Relaxed structures: GaSb3Se3Te3

In GaSb3Se3Te3, every Sb atom was replaced by Sc or Bi. Each began in the structure of GaSb3Se3Te3, and the atoms and the lattice relaxed within its symmetry.

GaSb3Se3Te3 (Pm), relaxed in LDA (CP2K):
{"group": "Pm", "cell": {"a": 7.031, "b": 4.068, "c": 9.674, "beta": 101.26}, "sites": [["Ga", "1b", 0.0718, 0.5, 0.7895], ["Sb", "1a", 0.3847, 0, 0.2154], ["Sb", "1a", 0.6195, 0, 0.8035], ["Sb", "1b", 0.8972, 0.5, 0.1798], ["Se", "1a", 0.0162, 0, 0.974], ["Se", "1b", 0.2773, 0.5, 0.378], ["Se", "1b", 0.7354, 0.5, 0.6404], ["Te", "1a", 0.2139, 0, 0.6466], ["Te", "1a", 0.7872, 0, 0.3698], ["Te", "1b", 0.4968, 0.5, 0.0029]]}

GaSc3Se3Te3 (Pm), relaxed in rVV10 (our DFT code):
{"group": "Pm", "cell": {"a": 6.838, "b": 4.089, "c": 10.474, "beta": 103.75}, "sites": [["Ga", "1b", 0.144, 0.5, 0.742], ["Sc", "1a", 0.352, 0, 0.1919], ["Sc", "1a", 0.6581, 0, 0.8409], ["Sc", "1b", 0.8803, 0.5, 0.1931], ["Se", "1a", 0.9708, 0, 0.0366], ["Se", "1b", 0.2555, 0.5, 0.3257], ["Se", "1b", 0.7767, 0.5, 0.7107], ["Te", "1a", 0.2754, 0, 0.6249], ["Te", "1a", 0.7497, 0, 0.3495], ["Te", "1b", 0.4376, 0.5, 0.9847]]}

GaBi3Se3Te3 (Pm), unstable to distortion according to a learned potential, relaxed in rVV10 (our DFT code):
{"group": "Pm", "cell": {"a": 7.422, "b": 4.276, "c": 10.156, "beta": 101.64}, "sites": [["Bi", "1a", 0.3899, 0, 0.2211], ["Bi", "1a", 0.6244, 0, 0.8092], ["Bi", "1b", 0.899, 0.5, 0.1795], ["Ga", "1b", 0.0616, 0.5, 0.7708], ["Se", "1a", 0.0155, 0, 0.9745], ["Se", "1b", 0.2773, 0.5, 0.3767], ["Se", "1b", 0.7335, 0.5, 0.6429], ["Te", "1a", 0.2097, 0, 0.6525], ["Te", "1a", 0.7905, 0, 0.3681], ["Te", "1b", 0.4987, 0.5, 0.0047]]}

GaBi3Se3Te3 (Pm), unstable to distortion according to a learned potential, relaxed in LDA (CP2K):
{"group": "Pm", "cell": {"a": 7.204, "b": 4.141, "c": 9.81, "beta": 101.69}, "sites": [["Bi", "1a", 0.3852, 0, 0.2173], ["Bi", "1a", 0.6214, 0, 0.803], ["Bi", "1b", 0.8977, 0.5, 0.1818], ["Ga", "1b", 0.0709, 0.5, 0.7845], ["Se", "1a", 0.0183, 0, 0.9704], ["Se", "1b", 0.2739, 0.5, 0.3794], ["Se", "1b", 0.743, 0.5, 0.641], ["Te", "1a", 0.2081, 0, 0.6497], ["Te", "1a", 0.7883, 0, 0.372], ["Te", "1b", 0.4932, 0.5, 0.0008]]}
